Cu2MnZrTe4 (Fmm2)

Cu2MnZrTe4 was built from Cu2MnZrS4 (I-42m) by replacing S by Te.

Method
We optimised the atoms and lattice with plane-wave PBEsol in our DFT code, keeping the symmetry. We then ran PBEsol+U (VASP; U = 3.9 eV on Mn d, U = 7 eV on Cu d) on the result. For comparison we relaxed it with the hybrid HSE06 (our DFT code).

Computing times, on virtual CPUs of a shared AMD EPYC server
Method | k-points | One run
PBEsol (our DFT code) | 4×4×4 | 2.1 min on 2 CPUs
PBEsol+U (VASP) | 4×4×4 | not given
r2SCAN (our DFT code) | 4×4×4 | 1.8 min on 4 CPUs
DD-PBE0 (our DFT code) | 3×3×2 | 64 s on 6 CPUs
HSE06 (our DFT code) | 4×4×4 | 1.9 min on 16 CPUs
PBEsol+DMFT (w2dynamics) | 6×6×6 | not given
One run is the wall time to compute the 16-atom cell from scratch, at fixed geometry with those k-points, plus any analysis of its bands, orbitals and charges, which differs between methods. One run of DD-PBE0 (our DFT code) leaves out the run for its permittivity. DMFT's k-points and times are for primitive cells, which can have fewer atoms, and one run covers its bands and all the iterations of its loop.

The relaxed crystal lies within 0.1 Å of the higher symmetry I-42m. In a test of crystals so near a higher symmetry, about one in twenty had stopped over 1 meV per atom short of its minimum. Spin-orbit coupling is left out of the properties listed below, though the crystal holds Te. The formation energy's elemental references include antiferromagnetic fcc Mn. Bulk Cu2MnZrTe4 was computed with one antiparallel order, which can lower its symmetry. At its relaxed geometry under PBEsol, the parallel order ends within 15 meV per magnetic atom, so the true order is left open.

Structure
The crystal is orthorhombic (Fmm2). Its 16-atom cell in POSCAR format:
Cu2MnZrTe4
1.0
-3.0264 3.0264 6.129
3.0264 -3.0264 6.129
6.0634 6.0634 0
Te Mn Cu Zr
8 2 4 2
Direct
0.8924 0.379 0
0.3645 0.3645 0.2568
0.379 0.8924 0
0.8645 0.8645 0.2432
0.3924 0.879 0.5
0.8645 0.8645 0.7568
0.879 0.3924 0.5
0.3645 0.3645 0.7432
0 0 0
0.5 0.5 0.5
0.9999 0.4999 0.25
0.4999 0.9999 0.25
0.4999 0.9999 0.75
0.9999 0.4999 0.75
0.4998 0.4998 0
0.9998 0.9998 0.5

Properties
Method | Band gap (eV) | Formation energy (eV/atom) | Volume per atom (Å³) | Harmonic-mean electron mass (m_e)
PBEsol | 0.60 | −0.158 | 28.12 | n/a
HSE06 | 1.60 | −0.537 | 30.10 | 0.477
PBEsol+U | 0.96 | n/a | n/a | n/a

In PBEsol the gap is nearly direct; the valence edge is mainly Te p and Cu d; the conduction edge is mainly Zr d. Dynamical mean-field theory (PBEsol+DMFT in w2dynamics; U = 6.8 eV and J = 0.76 eV on Mn d; a static U of 2 eV on Te p) describes the paramagnet at 600 K. Such results depend on U and J, and a gap is typically 0.6 eV off. The paramagnet is an insulator, whose states are 5% Mn d just below the gap and 0% just above. It has a gap of about 0.8 eV and unscreened d moments of up to 4.8 μB.

Stability
At 0 K, PBEsol finds no imaginary vibration at the zone centre.